Relaxed structures: In4Al2AsSb5

In In4Al2AsSb5, every Sb atom was replaced by P or Bi. Each began in the structure of In4Al2AsSb5, and the atoms and the lattice relaxed within its symmetry.

In4Al2AsSb5 (P3m1), relaxed in SCAN (VASP):
{"group": "P3m1", "cell": {"a": 4.484, "c": 21.936}, "sites": [["Al", "1b", "1/3", "2/3", 0.4986], ["Al", "1c", "2/3", "1/3", 0.1641], ["As", "1a", 0, 0, 0.9611], ["In", "1a", 0, 0, 0.3324], ["In", "1a", 0, 0, 0.8411], ["In", "1b", "1/3", "2/3", 0.9973], ["In", "1c", "2/3", "1/3", 0.667], ["Sb", "1a", 0, 0, 0.461], ["Sb", "1b", "1/3", "2/3", 0.1268], ["Sb", "1b", "1/3", "2/3", 0.6202], ["Sb", "1c", "2/3", "1/3", 0.2858], ["Sb", "1c", "2/3", "1/3", 0.7946]]}

In4Al2AsP5 (P3m1), relaxed in r2SCAN (our DFT code):
{"group": "P3m1", "cell": {"a": 4.094, "c": 20.117}, "sites": [["Al", "1b", "1/3", "2/3", 0.4962], ["Al", "1c", "2/3", "1/3", 0.1723], ["As", "1a", 0, 0, 0.9601], ["In", "1a", 0, 0, 0.3346], ["In", "1a", 0, 0, 0.8296], ["In", "1b", "1/3", "2/3", 0.0108], ["In", "1c", "2/3", "1/3", 0.6583], ["P", "1a", 0, 0, 0.462], ["P", "1b", "1/3", "2/3", 0.1382], ["P", "1b", "1/3", "2/3", 0.6134], ["P", "1c", "2/3", "1/3", 0.2896], ["P", "1c", "2/3", "1/3", 0.7849]]}

In4Al2AsP5 (P3m1), relaxed in PBEsol (our DFT code):
{"group": "P3m1", "cell": {"a": 4.081, "c": 20.025}, "sites": [["Al", "1b", "1/3", "2/3", 0.4959], ["Al", "1c", "2/3", "1/3", 0.1721], ["As", "1a", 0, 0, 0.96], ["In", "1a", 0, 0, 0.3346], ["In", "1a", 0, 0, 0.8295], ["In", "1b", "1/3", "2/3", 0.011], ["In", "1c", "2/3", "1/3", 0.6582], ["P", "1a", 0, 0, 0.4621], ["P", "1b", "1/3", "2/3", 0.1384], ["P", "1b", "1/3", "2/3", 0.6136], ["P", "1c", "2/3", "1/3", 0.2898], ["P", "1c", "2/3", "1/3", 0.7849]]}

In4Al2AsP5 (P3m1), relaxed in SCAN (VASP):
{"group": "P3m1", "cell": {"a": 4.084, "c": 20.059}, "sites": [["Al", "1b", "1/3", "2/3", 0.4953], ["Al", "1c", "2/3", "1/3", 0.1736], ["As", "1a", 0, 0, 0.9599], ["In", "1a", 0, 0, 0.3358], ["In", "1a", 0, 0, 0.8285], ["In", "1b", "1/3", "2/3", 0.0117], ["In", "1c", "2/3", "1/3", 0.6568], ["P", "1a", 0, 0, 0.4623], ["P", "1b", "1/3", "2/3", 0.1394], ["P", "1b", "1/3", "2/3", 0.6121], ["P", "1c", "2/3", "1/3", 0.291], ["P", "1c", "2/3", "1/3", 0.7836]]}

In4Al2AsP5 (P3m1), relaxed in HSE06 (VASP):
{"group": "P3m1", "cell": {"a": 4.091, "c": 20.096}, "sites": [["Al", "1b", "1/3", "2/3", 0.4962], ["Al", "1c", "2/3", "1/3", 0.1723], ["As", "1a", 0, 0, 0.9601], ["In", "1a", 0, 0, 0.3345], ["In", "1a", 0, 0, 0.8296], ["In", "1b", "1/3", "2/3", 0.0108], ["In", "1c", "2/3", "1/3", 0.6582], ["P", "1a", 0, 0, 0.4619], ["P", "1b", "1/3", "2/3", 0.1381], ["P", "1b", "1/3", "2/3", 0.6136], ["P", "1c", "2/3", "1/3", 0.2897], ["P", "1c", "2/3", "1/3", 0.7849]]}

In4Al2AsBi5 (P3m1), relaxed in PBEsol (our DFT code):
{"group": "P3m1", "cell": {"a": 4.596, "c": 22.457}, "sites": [["Al", "1b", "1/3", "2/3", 0.4982], ["Al", "1c", "2/3", "1/3", 0.1617], ["As", "1a", 0, 0, 0.9628], ["Bi", "1a", 0, 0, 0.4609], ["Bi", "1b", "1/3", "2/3", 0.1246], ["Bi", "1b", "1/3", "2/3", 0.6206], ["Bi", "1c", "2/3", "1/3", 0.284], ["Bi", "1c", "2/3", "1/3", 0.797], ["In", "1a", 0, 0, 0.3315], ["In", "1a", 0, 0, 0.8454], ["In", "1b", "1/3", "2/3", 0.9946], ["In", "1c", "2/3", "1/3", 0.6687]]}

In4Al2AsBi5 (P3m1), relaxed in SCAN (VASP):
{"group": "P3m1", "cell": {"a": 4.594, "c": 22.524}, "sites": [["Al", "1b", "1/3", "2/3", 0.4984], ["Al", "1c", "2/3", "1/3", 0.1618], ["As", "1a", 0, 0, 0.9621], ["Bi", "1a", 0, 0, 0.4605], ["Bi", "1b", "1/3", "2/3", 0.1241], ["Bi", "1b", "1/3", "2/3", 0.621], ["Bi", "1c", "2/3", "1/3", 0.2843], ["Bi", "1c", "2/3", "1/3", 0.7969], ["In", "1a", 0, 0, 0.3319], ["In", "1a", 0, 0, 0.8449], ["In", "1b", "1/3", "2/3", 0.9948], ["In", "1c", "2/3", "1/3", 0.6694]]}

In4Al2AsBi5 (P3m1), relaxed in HSE06 (VASP):
{"group": "P3m1", "cell": {"a": 4.6, "c": 22.598}, "sites": [["Al", "1b", "1/3", "2/3", 0.499], ["Al", "1c", "2/3", "1/3", 0.1628], ["As", "1a", 0, 0, 0.9616], ["Bi", "1a", 0, 0, 0.4609], ["Bi", "1b", "1/3", "2/3", 0.1248], ["Bi", "1b", "1/3", "2/3", 0.6206], ["Bi", "1c", "2/3", "1/3", 0.2843], ["Bi", "1c", "2/3", "1/3", 0.7965], ["In", "1a", 0, 0, 0.3318], ["In", "1a", 0, 0, 0.8443], ["In", "1b", "1/3", "2/3", 0.9951], ["In", "1c", "2/3", "1/3", 0.6683]]}

In4Al2AsBi5 (P3m1), held on the lattice of In4Al2AsSb5, relaxed in r2SCAN (our DFT code):
{"group": "P3m1", "cell": {"a": 4.495, "c": 22.002}, "sites": [["Al", "1b", "1/3", "2/3", 0.498], ["Al", "1c", "2/3", "1/3", 0.1617], ["As", "1a", 0, 0, 0.9633], ["Bi", "1a", 0, 0, 0.4611], ["Bi", "1b", "1/3", "2/3", 0.1247], ["Bi", "1b", "1/3", "2/3", 0.62], ["Bi", "1c", "2/3", "1/3", 0.2836], ["Bi", "1c", "2/3", "1/3", 0.7968], ["In", "1a", 0, 0, 0.3319], ["In", "1a", 0, 0, 0.8455], ["In", "1b", "1/3", "2/3", 0.9948], ["In", "1c", "2/3", "1/3", 0.6687]]}

In4Al2AsBi5 (P3m1), held on the lattice of In4Al2AsSb5, relaxed in PBEsol (our DFT code):
{"group": "P3m1", "cell": {"a": 4.476, "c": 21.903}, "sites": [["Al", "1b", "1/3", "2/3", 0.4976], ["Al", "1c", "2/3", "1/3", 0.161], ["As", "1a", 0, 0, 0.9641], ["Bi", "1a", 0, 0, 0.4609], ["Bi", "1b", "1/3", "2/3", 0.1246], ["Bi", "1b", "1/3", "2/3", 0.6199], ["Bi", "1c", "2/3", "1/3", 0.2833], ["Bi", "1c", "2/3", "1/3", 0.797], ["In", "1a", 0, 0, 0.3318], ["In", "1a", 0, 0, 0.8462], ["In", "1b", "1/3", "2/3", 0.9946], ["In", "1c", "2/3", "1/3", 0.6689]]}

In4Al2AsBi5 (P3m1), held on the lattice of In4Al2AsSb5, relaxed in SCAN (VASP):
{"group": "P3m1", "cell": {"a": 4.484, "c": 21.932}, "sites": [["Al", "1b", "1/3", "2/3", 0.498], ["Al", "1c", "2/3", "1/3", 0.1617], ["As", "1a", 0, 0, 0.9633], ["Bi", "1a", 0, 0, 0.461], ["Bi", "1b", "1/3", "2/3", 0.1245], ["Bi", "1b", "1/3", "2/3", 0.6204], ["Bi", "1c", "2/3", "1/3", 0.2841], ["Bi", "1c", "2/3", "1/3", 0.7966], ["In", "1a", 0, 0, 0.3321], ["In", "1a", 0, 0, 0.8452], ["In", "1b", "1/3", "2/3", 0.9946], ["In", "1c", "2/3", "1/3", 0.6686]]}

In4Al2AsBi5 (P3m1), held on the lattice of In4Al2AsSb5, relaxed in HSE06 (VASP):
{"group": "P3m1", "cell": {"a": 4.486, "c": 22.001}, "sites": [["Al", "1b", "1/3", "2/3", 0.4982], ["Al", "1c", "2/3", "1/3", 0.162], ["As", "1a", 0, 0, 0.9629], ["Bi", "1a", 0, 0, 0.461], ["Bi", "1b", "1/3", "2/3", 0.1249], ["Bi", "1b", "1/3", "2/3", 0.62], ["Bi", "1c", "2/3", "1/3", 0.2837], ["Bi", "1c", "2/3", "1/3", 0.7966], ["In", "1a", 0, 0, 0.332], ["In", "1a", 0, 0, 0.8451], ["In", "1b", "1/3", "2/3", 0.9951], ["In", "1c", "2/3", "1/3", 0.6686]]}
